Relaxed structures: BaSrCa2Sb2O

In BaSrCa2Sb2O, one O atom in 5 was replaced by N, S or As. All runs used one cell of 35 atoms, in which the atoms and the lattice relaxed.

BaSrCa2Sb2O (I4mm), relaxed in N12 (VASP):
{"group": "I4mm", "cell": {"a": 4.784, "c": 17.317}, "sites": [["Ba", "2a", 0, 0, 0.9975], ["Ca", "4b", 0, 0.5, 0.3273], ["O", "2a", 0, 0, 0.8196], ["Sb", "2a", 0, 0, 0.1977], ["Sb", "2a", 0, 0, 0.4574], ["Sr", "2a", 0, 0, 0.6715]]}

N substituting for O in BaSrCa2Sb2O (I4mm), 1 in 5, relaxed in r2SCAN (our DFT code):
{"group": "I4", "cell": {"a": 10.836, "c": 17.493}, "sites": [["Ba", "2a", 0, 0, 0.8081], ["Ba", "8c", 0.1006, 0.2991, 0.3009], ["Ca", "4b", 0, 0.5, 0.4731], ["Ca", "8c", 0.099, 0.8019, 0.9728], ["Ca", "8c", 0.1003, 0.8003, 0.4734], ["N", "2a", 0, 0, 0.9769], ["O", "8c", 0.0978, 0.2989, 0.4809], ["Sb", "2a", 0, 0, 0.3429], ["Sb", "2a", 0, 0, 0.6024], ["Sb", "8c", 0.1006, 0.3019, 0.1017], ["Sb", "8c", 0.1007, 0.3028, 0.8415], ["Sr", "2a", 0, 0, 0.1259], ["Sr", "8c", 0.1, 0.2995, 0.6304]]}

N substituting for O in BaSrCa2Sb2O (I4mm), 1 in 5, relaxed in PBEsol (our DFT code):
{"group": "I4", "cell": {"a": 10.71, "c": 17.264}, "sites": [["Ba", "2a", 0, 0, 0.8083], ["Ba", "8c", 0.1006, 0.2991, 0.3011], ["Ca", "4b", 0, 0.5, 0.473], ["Ca", "8c", 0.0992, 0.8016, 0.9727], ["Ca", "8c", 0.1003, 0.8004, 0.4732], ["N", "2a", 0, 0, 0.9767], ["O", "8c", 0.0978, 0.2989, 0.4808], ["Sb", "2a", 0, 0, 0.3422], ["Sb", "2a", 0, 0, 0.6026], ["Sb", "8c", 0.1006, 0.3017, 0.1019], ["Sb", "8c", 0.1006, 0.3027, 0.841], ["Sr", "2a", 0, 0, 0.1264], ["Sr", "8c", 0.1, 0.2994, 0.631]]}

N substituting for O in BaSrCa2Sb2O (I4mm), 1 in 5, relaxed in N12 (VASP):
{"group": "I4", "cell": {"a": 10.704, "c": 17.345}, "sites": [["Ba", "2a", 0, 0, 0.8096], ["Ba", "8c", 0.1005, 0.2992, 0.3028], ["Ca", "4b", 0, 0.5, 0.4729], ["Ca", "8c", 0.0993, 0.8014, 0.9727], ["Ca", "8c", 0.1002, 0.8003, 0.4731], ["N", "2a", 0, 0, 0.9766], ["O", "8c", 0.0977, 0.2989, 0.4804], ["Sb", "2a", 0, 0, 0.3423], ["Sb", "2a", 0, 0, 0.6032], ["Sb", "8c", 0.1005, 0.3015, 0.1027], ["Sb", "8c", 0.1006, 0.3024, 0.8412], ["Sr", "2a", 0, 0, 0.125], ["Sr", "8c", 0.0999, 0.2995, 0.6287]]}

N substituting for O in BaSrCa2Sb2O (I4mm), 1 in 5, relaxed in HSE06 (our DFT code):
{"group": "I4", "cell": {"a": 10.84, "c": 17.458}, "sites": [["Ba", "2a", 0, 0, 0.8087], ["Ba", "8c", 0.1006, 0.299, 0.3009], ["Ca", "4b", 0, 0.5, 0.4731], ["Ca", "8c", 0.0991, 0.8019, 0.9727], ["Ca", "8c", 0.1003, 0.8002, 0.4734], ["N", "2a", 0, 0, 0.9766], ["O", "8c", 0.0979, 0.2988, 0.4811], ["Sb", "2a", 0, 0, 0.3429], ["Sb", "2a", 0, 0, 0.6028], ["Sb", "8c", 0.1005, 0.3019, 0.102], ["Sb", "8c", 0.1006, 0.3029, 0.8413], ["Sr", "2a", 0, 0, 0.1253], ["Sr", "8c", 0.1, 0.2995, 0.6302]]}

S substituting for O in BaSrCa2Sb2O (I4mm), 1 in 5, relaxed in r2SCAN (our DFT code):
{"group": "I4", "cell": {"a": 10.964, "c": 17.543}, "sites": [["Ba", "2a", 0, 0, 0.799], ["Ba", "8c", 0.1003, 0.3004, 0.299], ["Ca", "4b", 0, 0.5, 0.4734], ["Ca", "8c", 0.0954, 0.8002, 0.473], ["Ca", "8c", 0.1106, 0.7829, 0.9723], ["O", "8c", 0.0954, 0.2977, 0.4816], ["S", "2a", 0, 0, 0.9755], ["Sb", "2a", 0, 0, 0.3429], ["Sb", "2a", 0, 0, 0.6001], ["Sb", "8c", 0.1007, 0.3018, 0.1007], ["Sb", "8c", 0.101, 0.3029, 0.8425], ["Sr", "2a", 0, 0, 0.1403], ["Sr", "8c", 0.0984, 0.2991, 0.6321]]}

S substituting for O in BaSrCa2Sb2O (I4mm), 1 in 5, relaxed in PBEsol (our DFT code):
{"group": "I4", "cell": {"a": 10.837, "c": 17.317}, "sites": [["Ba", "2a", 0, 0, 0.799], ["Ba", "8c", 0.1002, 0.3003, 0.299], ["Ca", "4b", 0, 0.5, 0.4733], ["Ca", "8c", 0.0961, 0.8005, 0.4729], ["Ca", "8c", 0.1103, 0.7829, 0.9721], ["O", "8c", 0.0949, 0.2975, 0.4816], ["S", "2a", 0, 0, 0.9753], ["Sb", "2a", 0, 0, 0.3426], ["Sb", "2a", 0, 0, 0.6003], ["Sb", "8c", 0.1005, 0.3011, 0.1008], ["Sb", "8c", 0.1008, 0.3026, 0.8421], ["Sr", "2a", 0, 0, 0.1406], ["Sr", "8c", 0.0983, 0.2991, 0.6325]]}

S substituting for O in BaSrCa2Sb2O (I4mm), 1 in 5, relaxed in N12 (VASP):
{"group": "I4", "cell": {"a": 10.831, "c": 17.384}, "sites": [["Ba", "2a", 0, 0, 0.7999], ["Ba", "8c", 0.1001, 0.3004, 0.3009], ["Ca", "4b", 0, 0.5, 0.4731], ["Ca", "8c", 0.0958, 0.8004, 0.4727], ["Ca", "8c", 0.1104, 0.7829, 0.9722], ["O", "8c", 0.0949, 0.2976, 0.4811], ["S", "2a", 0, 0, 0.9754], ["Sb", "2a", 0, 0, 0.3423], ["Sb", "2a", 0, 0, 0.6008], ["Sb", "8c", 0.1005, 0.3011, 0.1017], ["Sb", "8c", 0.1007, 0.3022, 0.8422], ["Sr", "2a", 0, 0, 0.1395], ["Sr", "8c", 0.0982, 0.2991, 0.6304]]}

S substituting for O in BaSrCa2Sb2O (I4mm), 1 in 5, relaxed in HSE06 (our DFT code):
{"group": "I4", "cell": {"a": 10.953, "c": 17.547}, "sites": [["Ba", "2a", 0, 0, 0.1994], ["Ba", "8c", 0.1003, 0.3003, 0.6986], ["Ca", "4b", 0, 0.5, 0.3734], ["Ca", "8c", 0.095, 0.8001, 0.8731], ["Ca", "8c", 0.1108, 0.7828, 0.3723], ["O", "8c", 0.0955, 0.2976, 0.882], ["S", "2a", 0, 0, 0.3753], ["Sb", "2a", 0, 0, 0.0006], ["Sb", "2a", 0, 0, 0.7425], ["Sb", "8c", 0.1006, 0.3016, 0.501], ["Sb", "8c", 0.101, 0.303, 0.2422], ["Sr", "2a", 0, 0, 0.5399], ["Sr", "8c", 0.0984, 0.299, 0.032]]}

As substituting for O in BaSrCa2Sb2O (I4mm), 1 in 5, relaxed in r2SCAN (our DFT code):
{"group": "I4", "cell": {"a": 11.002, "c": 17.612}, "sites": [["As", "2a", 0, 0, 0.9751], ["Ba", "2a", 0, 0, 0.7992], ["Ba", "8c", 0.1006, 0.2997, 0.2987], ["Ca", "4b", 0, 0.5, 0.4737], ["Ca", "8c", 0.0948, 0.8006, 0.4732], ["Ca", "8c", 0.1124, 0.7803, 0.9723], ["O", "8c", 0.0933, 0.2967, 0.482], ["Sb", "2a", 0, 0, 0.3431], ["Sb", "2a", 0, 0, 0.5995], ["Sb", "8c", 0.1013, 0.3036, 0.1009], ["Sb", "8c", 0.1014, 0.3048, 0.8416], ["Sr", "2a", 0, 0, 0.1414], ["Sr", "8c", 0.0984, 0.2983, 0.6321]]}

As substituting for O in BaSrCa2Sb2O (I4mm), 1 in 5, relaxed in PBEsol (our DFT code):
{"group": "I4", "cell": {"a": 10.87, "c": 17.383}, "sites": [["As", "2a", 0, 0, 0.9753], ["Ba", "2a", 0, 0, 0.799], ["Ba", "8c", 0.1003, 0.2997, 0.2987], ["Ca", "4b", 0, 0.5, 0.4736], ["Ca", "8c", 0.0957, 0.801, 0.4731], ["Ca", "8c", 0.1122, 0.7799, 0.9721], ["O", "8c", 0.0926, 0.2965, 0.482], ["Sb", "2a", 0, 0, 0.3427], ["Sb", "2a", 0, 0, 0.5998], ["Sb", "8c", 0.101, 0.3025, 0.1009], ["Sb", "8c", 0.1011, 0.304, 0.8414], ["Sr", "2a", 0, 0, 0.1422], ["Sr", "8c", 0.0982, 0.2983, 0.6326]]}

As substituting for O in BaSrCa2Sb2O (I4mm), 1 in 5, relaxed in N12 (VASP):
{"group": "I4", "cell": {"a": 10.865, "c": 17.445}, "sites": [["As", "2a", 0, 0, 0.3753], ["Ba", "2a", 0, 0, 0.1998], ["Ba", "8c", 0.1, 0.2998, 0.7003], ["Ca", "4b", 0, 0.5, 0.3734], ["Ca", "8c", 0.0953, 0.8009, 0.8729], ["Ca", "8c", 0.1122, 0.7798, 0.3721], ["O", "8c", 0.0924, 0.2966, 0.8816], ["Sb", "2a", 0, 0, 0.0003], ["Sb", "2a", 0, 0, 0.7425], ["Sb", "8c", 0.1008, 0.3019, 0.5015], ["Sb", "8c", 0.1009, 0.3031, 0.2417], ["Sr", "2a", 0, 0, 0.5412], ["Sr", "8c", 0.098, 0.2984, 0.0307]]}

As substituting for O in BaSrCa2Sb2O (I4mm), 1 in 5, relaxed in HSE06 (our DFT code):
{"group": "I4", "cell": {"a": 11.007, "c": 17.58}, "sites": [["As", "2a", 0, 0, 0.9748], ["Ba", "2a", 0, 0, 0.7992], ["Ba", "8c", 0.1004, 0.2997, 0.2984], ["Ca", "4b", 0, 0.5, 0.4737], ["Ca", "8c", 0.0943, 0.8003, 0.4732], ["Ca", "8c", 0.1128, 0.7798, 0.9722], ["O", "8c", 0.0934, 0.2966, 0.4823], ["Sb", "2a", 0, 0, 0.3429], ["Sb", "2a", 0, 0, 0.6001], ["Sb", "8c", 0.101, 0.3033, 0.1011], ["Sb", "8c", 0.1011, 0.3047, 0.8416], ["Sr", "2a", 0, 0, 0.1413], ["Sr", "8c", 0.0982, 0.2983, 0.6321]]}
